Relaxed structures: KNbO3

The amount of W in KNbO3 was varied, by putting it in place of one Nb atom in cells of 35 and 20 atoms. In each cell the atoms and the lattice relaxed.

W substituting for Nb in KNbO3 (R3m), 14.3% W, relaxed in PBE (Quantum ESPRESSO) (doubtful):
{"group": "R3", "cell": {"a": 15.041, "c": 6.966}, "sites": [["K", "3a", 0, 0, 0.0205], ["K", "9b", 0.0476, 0.2374, 0.6856], ["K", "9b", 0.1435, 0.7142, 0.0204], ["Nb", "9b", 0.0491, 0.2395, 0.1799], ["Nb", "9b", 0.1427, 0.7161, 0.5198], ["O", "9b", 0.0231, 0.1156, 0.3615], ["O", "9b", 0.0237, 0.6187, 0.3543], ["O", "9b", 0.0715, 0.3562, 0.0248], ["O", "9b", 0.0717, 0.858, 0.0233], ["O", "9b", 0.1165, 0.0932, 0.6861], ["O", "9b", 0.1667, 0.833, 0.3564], ["O", "9b", 0.191, 0.4531, 0.6898], ["W", "3a", 0, 0, 0.5194]]}

W substituting for Nb in KNbO3 (R3m), 25% W, spin-polarized, relaxed in PBE (Quantum ESPRESSO):
{"group": "R3m", "cell": {"a": 11.346, "c": 6.948}, "sites": [["K", "3a", 0, 0, 0.0213], ["K", "9b", 0.1667, 0.3333, 0.3547], ["Nb", "9b", 0.1669, 0.3339, 0.8546], ["O", "9b", 0.0815, 0.1629, 0.6841], ["O", "9b", 0.163, 0.0815, 0.3582], ["O", "18c", 0.0833, 0.4167, 0.688], ["W", "3a", 0, 0, 0.522]]}
